Relaxed structures: PuB2

A uniaxial stress strained PuB2 along [0001]. Positive strain is tensile. The atoms and the rest of the lattice relaxed, so that the only stress is the imposed one.

PuB2 (P6/mmm), spin-polarized, not the ground state, relaxed in LDA (VASP):
{"group": "P6/mmm", "cell": {"a": 3.053, "c": 3.927}, "sites": [["B", "2d", "1/3", "2/3", 0.5], ["Pu", "1a", 0, 0, 0]]}

PuB2 (P6/mmm), spin-polarized, not the ground state, relaxed in r2SCAN (our DFT code):
{"group": "P6/mmm", "cell": {"a": 3.198, "c": 4.01}, "sites": [["B", "2d", "1/3", "2/3", 0.5], ["Pu", "1a", 0, 0, 0]]}

PuB2 (P6/mmm), +1% uniaxial strain along [0001], spin-polarized, not the ground state, relaxed in PBEsol (our DFT code):
{"group": "P6/mmm", "cell": {"a": 3.104, "c": 3.98}, "sites": [["B", "2d", "1/3", "2/3", 0.5], ["Pu", "1a", 0, 0, 0]]}

PuB2 (P6/mmm), +1% uniaxial strain along [0001], spin-polarized, not the ground state, relaxed in LDA (VASP):
{"group": "P6/mmm", "cell": {"a": 3.047, "c": 3.966}, "sites": [["B", "2d", "1/3", "2/3", 0.5], ["Pu", "1a", 0, 0, 0]]}

PuB2 (P6/mmm), +1% uniaxial strain along [0001], spin-polarized, not the ground state, relaxed in r2SCAN (our DFT code):
{"group": "P6/mmm", "cell": {"a": 3.189, "c": 4.051}, "sites": [["B", "2d", "1/3", "2/3", 0.5], ["Pu", "1a", 0, 0, 0]]}

PuB2 (P6/mmm), +2% uniaxial strain along [0001], spin-polarized, not the ground state, relaxed in PBEsol (our DFT code):
{"group": "P6/mmm", "cell": {"a": 3.096, "c": 4.02}, "sites": [["B", "2d", "1/3", "2/3", 0.5], ["Pu", "1a", 0, 0, 0]]}

PuB2 (P6/mmm), +2% uniaxial strain along [0001], spin-polarized, not the ground state, relaxed in LDA (VASP):
{"group": "P6/mmm", "cell": {"a": 3.041, "c": 4.005}, "sites": [["B", "2d", "1/3", "2/3", 0.5], ["Pu", "1a", 0, 0, 0]]}

PuB2 (P6/mmm), +2% uniaxial strain along [0001], spin-polarized, not the ground state, relaxed in r2SCAN (our DFT code):
{"group": "P6/mmm", "cell": {"a": 3.182, "c": 4.091}, "sites": [["B", "2d", "1/3", "2/3", 0.5], ["Pu", "1a", 0, 0, 0]]}

PuB2 (P6/mmm), +3% uniaxial strain along [0001], spin-polarized, not the ground state, relaxed in PBEsol (our DFT code):
{"group": "P6/mmm", "cell": {"a": 3.09, "c": 4.059}, "sites": [["B", "2d", "1/3", "2/3", 0.5], ["Pu", "1a", 0, 0, 0]]}

PuB2 (P6/mmm), +3% uniaxial strain along [0001], spin-polarized, not the ground state, relaxed in LDA (VASP):
{"group": "P6/mmm", "cell": {"a": 3.035, "c": 4.044}, "sites": [["B", "2d", "1/3", "2/3", 0.5], ["Pu", "1a", 0, 0, 0]]}

PuB2 (P6/mmm), +3% uniaxial strain along [0001], spin-polarized, not the ground state, relaxed in r2SCAN (our DFT code):
{"group": "P6/mmm", "cell": {"a": 3.175, "c": 4.131}, "sites": [["B", "2d", "1/3", "2/3", 0.5], ["Pu", "1a", 0, 0, 0]]}

PuB2 (P6/mmm), +3% uniaxial strain along [0001], other dimensions held, spin-polarized, not the ground state, relaxed in PBEsol (our DFT code):
{"group": "P6/mmm", "cell": {"a": 3.112, "c": 4.059}, "sites": [["B", "2d", "1/3", "2/3", 0.5], ["Pu", "1a", 0, 0, 0]]}

PuB2 (P6/mmm), +3% uniaxial strain along [0001], other dimensions held, spin-polarized, not the ground state, relaxed in LDA (VASP):
{"group": "P6/mmm", "cell": {"a": 3.053, "c": 4.044}, "sites": [["B", "2d", "1/3", "2/3", 0.5], ["Pu", "1a", 0, 0, 0]]}

PuB2 (P6/mmm), +3% uniaxial strain along [0001], other dimensions held, spin-polarized, not the ground state, relaxed in r2SCAN (our DFT code):
{"group": "P6/mmm", "cell": {"a": 3.198, "c": 4.131}, "sites": [["B", "2d", "1/3", "2/3", 0.5], ["Pu", "1a", 0, 0, 0]]}
